Relaxed structures: Sc2O3

Films of Sc2O3 were cut with (0001), (11-20) or (10-11) faces. Each has the bulk's composition, and bare surfaces. The in-plane lattice was held at the bulk's, and all atoms relaxed.

The (0001) surface of Sc2O3 (P-3m1), 11.1 Å film, relaxed in PBEsol:
10
Lattice="3.3545 0 0 -1.6773 2.9051 0 0 0 22.4558" pbc="T T F"
O 1.677 0.968 6.43
Sc 0 1.937 7.077
O 0 0 8.456
Sc 1.677 0.968 9.835
O 0 1.937 10.412
O 1.677 0.968 12.044
Sc 0 1.937 12.62
O 0 0 13.999
Sc 1.677 0.968 15.379
O 0 1.937 16.025

The (11-20) surface of Sc2O3 (P-3m1), 10.1 Å film, relaxed in PBEsol:
30
Lattice="5.5445 0 0 0 5.8102 0 0 0 21.3863" pbc="T T F"
O 2.021 0.986 6.344
O 3.524 4.824 6.344
Sc 4.067 0.97 6.623
Sc 1.478 4.84 6.623
O 0 2.905 6.775
O 0 0 7.918
Sc 1.36 1.921 8.017
Sc 4.185 3.889 8.017
O 3.551 1.919 8.21
O 1.994 3.891 8.21
O 1.928 0.95 9.806
O 3.617 4.86 9.806
Sc 4.154 1 9.938
Sc 1.391 4.81 9.938
O 0 2.905 9.954
O 0 0 11.432
Sc 1.391 1.905 11.449
Sc 4.154 3.905 11.449
O 3.617 1.955 11.581
O 1.928 3.855 11.581
O 1.994 0.986 13.176
O 3.551 4.825 13.176
Sc 4.185 0.984 13.369
Sc 1.36 4.826 13.369
O 0 2.905 13.468
O 0 0 14.611
Sc 1.478 1.935 14.764
Sc 4.067 3.875 14.764
O 3.524 1.919 15.043
O 2.021 3.892 15.043

The (10-11) surface of Sc2O3 (P-3m1), 10.3 Å film, relaxed in PBEsol:
20
Lattice="3.3545 0 0 -1.6773 6.2594 0 0 0 22.8697" pbc="T T F"
O 0 4.575 6.598
Sc 1.677 0.397 6.731
O 0 0.049 7.521
Sc 1.677 4.12 7.677
O 1.677 2.079 7.803
Sc 0 1.2 9.335
O 1.677 4.654 9.538
O 1.677 0.536 10.198
O 0 2.594 10.715
Sc 0 4.709 10.891
Sc 1.677 2.033 11.978
O 1.677 4.148 12.154
O 0 6.205 12.672
O 0 2.087 13.332
Sc 1.677 5.541 13.535
O 0 4.662 15.067
Sc 0 2.622 15.193
O 0 0.433 15.348
Sc 1.677 0.084 16.139
O 1.677 2.166 16.272
